Relaxed structures: Zr4FeNiAs2

In Zr4FeNiAs2, a fraction x of the Zr atoms was replaced by Hf. Every composition used one cell of 16 atoms with 8 of these sites, and the atoms and the lattice relaxed.

Zr4FeNiAs2 (Pm), relaxed in r2SCAN+rVV10:
{"group": "Pm", "cell": {"a": 5.337, "b": 3.699, "c": 7.547, "beta": 109.67}, "sites": [["As", "1a", 0.0966, 0, 0.6403], ["As", "1b", 0.3625, 0.5, 0.2221], ["Fe", "1a", 0.6071, 0, 0.1351], ["Ni", "1b", 0.867, 0.5, 0.7187], ["Zr", "1a", 0.5326, 0, 0.513], ["Zr", "1a", 0.9983, 0, 0.9963], ["Zr", "1b", 0.4649, 0.5, 0.8779], ["Zr", "1b", 0.9227, 0.5, 0.3403]]}

HfZr7Fe2Ni2As4 (Cm), relaxed in PBEsol:
{"group": "Cm", "cell": {"a": 10.61, "b": 7.366, "c": 7.527, "beta": 111.23}, "sites": [["As", "2a", 0.2271, 0.5, 0.3596], ["As", "2a", 0.2276, 0, 0.3598], ["As", "4b", 0.0709, 0.2492, 0.7783], ["Fe", "2a", 0.2341, 0, 0.8664], ["Fe", "2a", 0.2344, 0.5, 0.8666], ["Hf", "2a", 0.0004, 0, 0.003], ["Ni", "4b", 0.0745, 0.2495, 0.2784], ["Zr", "2a", 0.0014, 0.5, 0.0019], ["Zr", "2a", 0.0087, 0, 0.4872], ["Zr", "2a", 0.0088, 0.5, 0.4885], ["Zr", "4b", 0.2926, 0.2508, 0.6594], ["Zr", "4b", 0.2948, 0.2497, 0.1238]]}

HfZr7Fe2Ni2As4 (Cm), relaxed in r2SCAN+rVV10:
{"group": "Cm", "cell": {"a": 10.653, "b": 7.383, "c": 7.631, "beta": 111.44}, "sites": [["As", "2a", 0.2278, 0.5, 0.3594], ["As", "2a", 0.2283, 0, 0.3593], ["As", "4b", 0.07, 0.249, 0.7785], ["Fe", "2a", 0.2358, 0, 0.865], ["Fe", "2a", 0.2363, 0.5, 0.8652], ["Hf", "2a", 0.0004, 0, 0.0048], ["Ni", "4b", 0.074, 0.2494, 0.2802], ["Zr", "2a", 0.0011, 0.5, 0.0035], ["Zr", "2a", 0.0097, 0, 0.4861], ["Zr", "2a", 0.0098, 0.5, 0.4876], ["Zr", "4b", 0.2915, 0.2508, 0.66], ["Zr", "4b", 0.294, 0.2498, 0.1221]]}

Hf2Zr2FeNiAs2 (Pm), relaxed in r2SCAN:
{"group": "Pm", "cell": {"a": 5.314, "b": 3.681, "c": 7.538, "beta": 109.2}, "sites": [["As", "1a", 0.0999, 0, 0.6402], ["As", "1b", 0.3598, 0.5, 0.2226], ["Fe", "1a", 0.6071, 0, 0.1359], ["Hf", "1a", 0.5368, 0, 0.5144], ["Hf", "1a", 0.9954, 0, 0.9952], ["Ni", "1b", 0.8654, 0.5, 0.718], ["Zr", "1b", 0.4659, 0.5, 0.8776], ["Zr", "1b", 0.9214, 0.5, 0.3398]]}

Hf2Zr2FeNiAs2 (Pm), relaxed in PBEsol:
{"group": "Pm", "cell": {"a": 5.285, "b": 3.661, "c": 7.457, "beta": 109.87}, "sites": [["As", "1a", 0.0976, 0, 0.6401], ["As", "1b", 0.3623, 0.5, 0.2225], ["Fe", "1a", 0.602, 0, 0.1342], ["Hf", "1a", 0.5327, 0, 0.5136], ["Hf", "1a", 0.9978, 0, 0.9971], ["Ni", "1b", 0.8685, 0.5, 0.7202], ["Zr", "1b", 0.4656, 0.5, 0.8754], ["Zr", "1b", 0.9255, 0.5, 0.3407]]}

Hf2Zr2FeNiAs2 (Pm), relaxed in r2SCAN+rVV10:
{"group": "Pm", "cell": {"a": 5.3, "b": 3.67, "c": 7.514, "beta": 109.32}, "sites": [["As", "1a", 0.0995, 0, 0.6403], ["As", "1b", 0.3601, 0.5, 0.2225], ["Fe", "1a", 0.6065, 0, 0.1357], ["Hf", "1a", 0.5358, 0, 0.5142], ["Hf", "1a", 0.996, 0, 0.9955], ["Ni", "1b", 0.8656, 0.5, 0.7183], ["Zr", "1b", 0.4657, 0.5, 0.8769], ["Zr", "1b", 0.9225, 0.5, 0.3403]]}

Hf7ZrFe2Ni2As4 (Cm), relaxed in PBEsol:
{"group": "Cm", "cell": {"a": 10.524, "b": 7.299, "c": 7.542, "beta": 111.72}, "sites": [["As", "2a", 0.23, 0.5, 0.3602], ["As", "2a", 0.2304, 0, 0.3605], ["As", "4b", 0.0691, 0.2492, 0.7773], ["Fe", "2a", 0.2341, 0, 0.8639], ["Fe", "2a", 0.2342, 0.5, 0.8644], ["Hf", "2a", 0.0102, 0, 0.4868], ["Hf", "2a", 0.0103, 0.5, 0.488], ["Hf", "2a", 0.4993, 0.5, 0.0023], ["Hf", "4b", 0.2913, 0.251, 0.6602], ["Hf", "4b", 0.2955, 0.2497, 0.1242], ["Ni", "4b", 0.0739, 0.2496, 0.2811], ["Zr", "2a", 0.0002, 0.5, 0.0011]]}

Hf7ZrFe2Ni2As4 (Cm), relaxed in r2SCAN+rVV10:
{"group": "Cm", "cell": {"a": 10.544, "b": 7.313, "c": 7.631, "beta": 111.97}, "sites": [["As", "2a", 0.2316, 0.5, 0.3606], ["As", "2a", 0.2319, 0, 0.3604], ["As", "4b", 0.0677, 0.249, 0.7769], ["Fe", "2a", 0.2353, 0, 0.8627], ["Fe", "2a", 0.2355, 0.5, 0.8629], ["Hf", "2a", 0.0116, 0, 0.4859], ["Hf", "2a", 0.0116, 0.5, 0.4873], ["Hf", "2a", 0.4993, 0.5, 0.004], ["Hf", "4b", 0.2897, 0.2508, 0.6606], ["Hf", "4b", 0.2946, 0.2499, 0.1221], ["Ni", "4b", 0.0738, 0.2495, 0.2834], ["Zr", "2a", 0.5, 0, 0.0028]]}

Hf4FeNiAs2 (Pm), relaxed in r2SCAN:
{"group": "Pm", "cell": {"a": 5.276, "b": 3.66, "c": 7.501, "beta": 108.72}, "sites": [["As", "1a", 0.1036, 0, 0.6396], ["As", "1b", 0.3572, 0.5, 0.2228], ["Fe", "1a", 0.608, 0, 0.1371], ["Hf", "1a", 0.5377, 0, 0.5137], ["Hf", "1a", 0.9945, 0, 0.9959], ["Hf", "1b", 0.4681, 0.5, 0.8787], ["Hf", "1b", 0.9178, 0.5, 0.3385], ["Ni", "1b", 0.8648, 0.5, 0.7174]]}

Hf4FeNiAs2 (Pm), relaxed in PBEsol:
{"group": "Pm", "cell": {"a": 5.254, "b": 3.641, "c": 7.432, "beta": 109.39}, "sites": [["As", "1a", 0.1002, 0, 0.6397], ["As", "1b", 0.3602, 0.5, 0.2223], ["Fe", "1a", 0.6039, 0, 0.1356], ["Hf", "1a", 0.5332, 0, 0.5127], ["Hf", "1a", 0.9968, 0, 0.9979], ["Hf", "1b", 0.4674, 0.5, 0.8759], ["Hf", "1b", 0.9227, 0.5, 0.3397], ["Ni", "1b", 0.8673, 0.5, 0.7199]]}

Hf4FeNiAs2 (Pm), relaxed in r2SCAN+rVV10:
{"group": "Pm", "cell": {"a": 5.261, "b": 3.648, "c": 7.476, "beta": 108.84}, "sites": [["As", "1a", 0.1031, 0, 0.6397], ["As", "1b", 0.3577, 0.5, 0.2226], ["Fe", "1a", 0.6076, 0, 0.1369], ["Hf", "1a", 0.5367, 0, 0.5135], ["Hf", "1a", 0.995, 0, 0.9962], ["Hf", "1b", 0.4677, 0.5, 0.8779], ["Hf", "1b", 0.9191, 0.5, 0.3391], ["Ni", "1b", 0.8649, 0.5, 0.7177]]}
